W5Se8 (C2/m)

W5Se8 was built from Cr5Te8 (C2/m) by replacing Cr by W, then replacing Te by Se.

How was it computed?
We optimised the atoms and lattice with plane-wave r2SCAN in VASP, keeping the symmetry. For comparison we relaxed it with PBEsol (VASP) and the machine-learned potential PET-MAD-S 1.6.

Computing times, on virtual CPUs of a shared Intel Xeon server
Method | k-points | One run
r2SCAN (VASP) | 5×5×5 | not given
r2SCAN (GPAW) | 5×5×5 | 5.9 min on 8 CPUs
PBEsol (VASP) | 5×5×5 | not given
PET-MAD-S 1.6 | n/a | under 1 s on 1 CPU
One run is the wall time to compute the 13-atom cell from scratch, at fixed geometry with those k-points, plus any analysis of its bands, orbitals and charges, which differs between methods.

The density of states is a broadened average over interpolated bands, and can be 20% or more from the value at the Fermi level itself.

Where are the atoms?
data_W5Se8
_symmetry_space_group_name_H-M 'C2/m'
_symmetry_Int_Tables_number 12
_cell_length_a 11.794
_cell_length_b 7.248
_cell_length_c 8.374
_cell_angle_alpha 90
_cell_angle_beta 133.99
_cell_angle_gamma 90
loop_
_atom_site_label
_atom_site_fract_x
_atom_site_fract_y
_atom_site_fract_z
W1 0 0.3001 0.5
W2 0.2983 0 0.5066
W3 0 0 0
Se1 0.4104 0 0.1871
Se2 0.2012 0.2628 0.244
Se3 0.0062 0 0.7007

What does the calculation predict?
Property | r2SCAN | PBEsol | PET-MAD-S 1.6
Formation energy (eV/atom) | −0.310 | −0.295 | −0.378
Volume per atom (Å³) | 19.81 | 19.16 | 19.76
Bulk modulus (GPa) | n/a | n/a | 93
Density of states within 0.4 eV of E_F (states/eV per atom) | 0.49 | 0.53 | n/a

It has no band gap in r2SCAN, and the states at the Fermi level are mainly W d.

What is known of its stability?
At 0 K, PET-MAD-S 1.6 finds no imaginary vibration at the zone centre.